Monoclinic Ni2Ga6B4O17 from first principles

The starting structure is that of Cu2Al6B4O17 (Cm), with Cu replaced by Ni, and Al replaced by Ga.

VASP relaxed the atoms and the lattice in PBE+U, with PBE PAW potentials (B, O, Ni_pv, Ga_d), a 520 eV cutoff, Gaussian smearing of 0.05 eV, U = 6.2 eV on Ni d and 4×4×4 k-points along the computed cell's own vectors. r2SCAN was run once at that geometry, with no U, from the same starting spins. The spins are collinear and spin–orbit coupling is left out, so no moment has an orbital part. An atom's moment is the part within a sphere round it, so the atoms' moments needn't add up to the cell's. In a test, such moments on V to Ni lay typically 0.2 to 0.4 μB from measured ordered moments. In a test, a search of spin orders like the one below ended with antiparallel spins for three in four known antiferromagnets, and with parallel ones for seven in eight ferromagnets.

Computing times, on virtual CPUs of a shared Intel Xeon server
Method | k-points | Work | Runs | Total CPU time
PBE+U (VASP) | 4×4×4 | 1 cell of 29 atoms, relaxed | 4 | 5.6 h
r2SCAN (VASP) | 4×4×4 | 1 cell of 29 atoms, fixed geometry | 1 | 3.1 h
A total includes any relaxation, mostly from another method's geometry, and further runs for band edges, spin states, other properties or references, whose cells and meshes can differ.

The PBE+U formation energy is against the pure elements, each relaxed by the same method but with no U on Ni. It includes the fitted corrections of Wang et al. (2021) that the Materials Project uses: −0.687 eV for each O and −2.541 eV for each Ni. In a test on known compounds, such values lay typically 0.05 eV per atom from measured enthalpies, and over 0.18 in one case of ten. It doesn't show whether the crystal is stable against other compounds.

The crystal is monoclinic, Cm (No. 8), with a = 15.567 Å, b = 5.860 Å, c = 11.071 Å, β = 134.6°. These and the sites are of the conventional cell, and the computed one has 29 atoms.

Element | Site | Position | Spin moment in PBE+U (μB) | Spin moment in r2SCAN (μB)
B | 2a | 0.7592, 0, 0.2593 | 0.00 | 0.00
B | 2a | 0.2360, 0, 0.7407 | 0.00 | 0.00
B | 2a | 0.4978, 0, 0.7350 | 0.00 | 0.01
B | 2a | 0.5015, 0, 0.2581 | 0.00 | 0.00
O | 2a | 0.7581, 0, 0.3821 | 0.00 | 0.00
O | 2a | 0.2402, 0, 0.6189 | 0.00 | 0.00
O | 2a | 0.6235, 0, 0.8676 | 0.00 | 0.00
O | 2a | 0.3775, 0, 0.1326 | 0.00 | 0.00
O | 2a | 0.7944, 0, 0.6479 | 0.06 | 0.09
O | 2a | 0.2100, 0, 0.3584 | 0.00 | 0.00
O | 2a | 0.8552, 0, 0.0643 | 0.03 | 0.04
O | 2a | 0.1497, 0, 0.9504 | 0.02 | 0.04
O | 4b | 0.0660, 0.2942, 0.3227 | 0.00 | 0.00
O | 4b | 0.4355, 0.2043, 0.6709 | 0.03 | 0.06
O | 4b | 0.2588, 0.2946, 0.1946 | 0.00 | 0.00
O | 4b | 0.2350, 0.2041, 0.8028 | 0.03 | 0.06
O | 2a | 0.0154, 0, 0.0282 | 0.04 | 0.06
Ni | 2a | 0.9747, 0, 0.7910 | 1.80 | 1.70
Ni | 2a | 0.8140, 0, 0.8400 | 1.80 | 1.70
Ga | 4b | 0.2569, 0.2501, 0.5090 | 0.00 | 0.00
Ga | 4b | 0.2472, 0.2495, 0.9930 | 0.00 | 0.00
Ga | 2a | 0.0250, 0, 0.2118 | 0.00 | 0.00
Ga | 2a | 0.1869, 0, 0.1636 | 0.00 | 0.00

Property | Method and value
Net spin moment of the 29-atom cell | PBE+U gives 4.00 μB, r2SCAN gives 4.00 μB
Formation energy | PBE+U gives −2.316 eV/atom
Volume | PBE+U gives 12.39 Å³ per atom

In PBE+U the state given has parallel spins, and a gap at the computed k-points. Its spins started with sizes of 3 μB on Ni. The crystal was first relaxed from a start with parallel spins, and one other pattern of signs was then tried at that geometry. The first state is the one given. The other had antiparallel spins that cancel, and lay 2 meV per atom of Ni above it. So small a difference leaves the true order open. The relaxation kept the symmetry of the atoms and their starting spins. Any distortions of under 0.02 Å were then averaged out.